Relaxed structures: Cu2O

Films of Cu2O with (111) faces were cut to different thicknesses. Each has the bulk's composition, and bare surfaces. The in-plane lattice was held at the bulk's, and all atoms relaxed.

Cu2O (Pn-3m), relaxed in LDA (Quantum ESPRESSO):
{"group": "Pn-3m", "origin": 2, "cell": {"a": 4.174}, "sites": [["Cu", "4c", 0, 0, 0.5], ["O", "2a", 0.25, 0.25, 0.25]]}

The (111) surface of Cu2O (Pn-3m), 4.8 Å film, relaxed in r2SCAN (VASP):
12
Lattice="6.0194 0 0 -3.0097 5.213 0 0 0 16.6215" pbc="T T F"
O 3.01 1.738 6.365
Cu 1.553 0.896 7.03
Cu 4.467 0.896 7.03
Cu 3.01 3.42 7.03
Cu 0 3.475 7.242
O 0 0 7.48
O 0 3.475 9.141
Cu 0 0 9.38
Cu 3.01 0.055 9.592
Cu 1.553 2.579 9.592
Cu 4.467 2.579 9.592
O 3.01 1.738 10.257

The (111) surface of Cu2O (Pn-3m), 4.8 Å film, relaxed in LDA (Quantum ESPRESSO):
12
Lattice="5.8957 0 0 -2.9479 5.1059 0 0 0 16.6215" pbc="T T F"
O 2.948 1.702 6.385
Cu 1.528 0.882 7.085
Cu 4.368 0.882 7.085
Cu 2.948 3.341 7.085
Cu 0 3.404 7.234
O 0 0 7.522
O 0 3.404 9.099
Cu 0 0 9.387
Cu 2.948 0.063 9.537
Cu 1.528 2.522 9.537
Cu 4.368 2.522 9.537
O 2.948 1.702 10.237

The (111) surface of Cu2O (Pn-3m), 7.2 Å film, relaxed in r2SCAN (VASP):
18
Lattice="6.0194 0 0 -3.0097 5.213 0 0 0 19.0359" pbc="T T F"
O 3.01 1.738 6.437
Cu 0 3.475 7.048
Cu 1.549 0.895 7.121
Cu 4.47 0.895 7.121
Cu 3.01 3.424 7.121
O 0 0 7.643
O 0 3.475 8.923
Cu 0 0 9.518
Cu 3.01 0 9.518
Cu -1.505 2.606 9.518
Cu 1.505 2.606 9.518
O 3.01 1.738 10.113
O 0 0 11.393
Cu 0 1.789 11.915
Cu -1.46 4.318 11.915
Cu 1.46 4.318 11.915
Cu 3.01 1.738 11.988
O 0 3.475 12.599

The (111) surface of Cu2O (Pn-3m), 7.2 Å film, relaxed in LDA (Quantum ESPRESSO):
18
Lattice="5.8957 0 0 -2.9479 5.1059 0 0 0 19.0359" pbc="T T F"
O 2.948 1.702 6.469
Cu 0 3.404 7.072
Cu 1.526 0.881 7.184
Cu 4.37 0.881 7.184
Cu 2.948 3.344 7.184
O 0 0 7.682
O 0 3.404 8.916
Cu 0 0 9.518
Cu 2.948 0 9.518
Cu -1.474 2.553 9.518
Cu 1.474 2.553 9.518
O 2.948 1.702 10.119
O 0 0 11.354
Cu 0 1.762 11.852
Cu -1.422 4.225 11.852
Cu 1.422 4.225 11.852
Cu 2.948 1.702 11.963
O 0 3.404 12.567

The (111) surface of Cu2O (Pn-3m), 9.7 Å film, relaxed in r2SCAN (VASP):
24
Lattice="6.0194 0 0 -3.0097 5.213 0 0 0 21.4502" pbc="T T F"
O 3.01 1.738 6.378
Cu 1.553 0.897 7.053
Cu 4.467 0.897 7.053
Cu 3.01 3.42 7.053
Cu 0 3.475 7.08
O 0 0 7.529
O 0 3.475 8.959
Cu 0 0 9.389
Cu 3.01 0.002 9.576
Cu 1.506 2.606 9.576
Cu 4.513 2.606 9.576
O 3.01 1.738 10.208
O 0 0 11.242
Cu 0 1.736 11.874
Cu -1.506 4.345 11.874
Cu 1.506 4.345 11.874
Cu 3.01 1.738 12.061
O 0 3.475 12.492
O 3.01 1.738 13.921
Cu 1.457 0.841 14.398
Cu 4.563 0.841 14.398
Cu 0 3.475 14.37
Cu 3.01 3.531 14.398
O 0 0 15.073

The (111) surface of Cu2O (Pn-3m), 9.7 Å film, relaxed in LDA (Quantum ESPRESSO):
24
Lattice="5.8957 0 0 -2.9479 5.1059 0 0 0 21.4502" pbc="T T F"
O 2.948 1.702 6.443
Cu 0 3.404 7.121
Cu 1.53 0.884 7.154
Cu 4.365 0.884 7.154
Cu 2.948 3.339 7.154
O 0 0 7.604
O 0 3.404 8.967
Cu 0 0 9.426
Cu 2.948 0.002 9.579
Cu 1.475 2.552 9.579
Cu 4.42 2.552 9.579
O 2.948 1.702 10.209
O 0 0 11.242
Cu 0 1.7 11.871
Cu -1.475 4.256 11.871
Cu 1.475 4.256 11.871
Cu 2.948 1.702 12.024
O 0 3.404 12.484
O 2.948 1.702 13.846
Cu 1.418 0.818 14.297
Cu 4.478 0.818 14.297
Cu 0 3.404 14.33
Cu 2.948 3.469 14.297
O 0 0 15.007

The (111) surface of Cu2O (Pn-3m), 12.1 Å film, relaxed in r2SCAN (VASP):
30
Lattice="6.0194 0 0 -3.0097 5.213 0 0 0 23.8646" pbc="T T F"
O 3.01 1.738 6.372
Cu 1.551 0.895 7.048
Cu 4.469 0.895 7.048
Cu 3.01 3.422 7.048
Cu 0 3.475 7.044
O 0 0 7.545
O 0 3.475 8.922
Cu 0 0 9.412
Cu -1.499 2.61 9.525
Cu 1.499 2.61 9.525
Cu 0 5.207 9.525
O 3.01 1.738 10.099
O 0 0 11.27
Cu 0 1.738 11.932
Cu 3.01 1.738 11.932
Cu -1.505 4.344 11.932
Cu 1.505 4.344 11.932
O 0 3.475 12.595
O 3.01 1.738 13.766
Cu 1.499 0.866 14.339
Cu 4.52 0.866 14.339
Cu 3.01 3.482 14.339
Cu 0 3.475 14.453
O 0 0 14.943
O 0 3.475 16.319
Cu 0 0 16.821
Cu 3.01 0.053 16.817
Cu 1.551 2.58 16.817
Cu 4.469 2.58 16.817
O 3.01 1.738 17.493

The (111) surface of Cu2O (Pn-3m), 12.1 Å film, relaxed in LDA (Quantum ESPRESSO):
30
Lattice="5.8957 0 0 -2.9479 5.1059 0 0 0 23.8646" pbc="T T F"
O 2.948 1.702 6.445
Cu 0 3.404 7.097
Cu 1.527 0.882 7.153
Cu 4.369 0.882 7.153
Cu 2.948 3.343 7.153
O 0 0 7.63
O 0 3.404 8.944
Cu 0 0 9.458
Cu -1.468 2.557 9.554
Cu 1.468 2.557 9.554
Cu 0 5.099 9.554
O 2.948 1.702 10.132
O 0 0 11.28
Cu 0 1.702 11.932
Cu 2.948 1.702 11.932
Cu -1.474 4.255 11.932
Cu 1.474 4.255 11.932
O 0 3.404 12.585
O 2.948 1.702 13.732
Cu 1.468 0.847 14.31
Cu 4.428 0.847 14.31
Cu 2.948 3.411 14.31
Cu 0 3.404 14.406
O 0 0 14.92
O 0 3.404 16.235
Cu 2.948 0.061 16.711
Cu 1.527 2.522 16.711
Cu 4.369 2.522 16.711
Cu 0 0 16.768
O 2.948 1.702 17.419
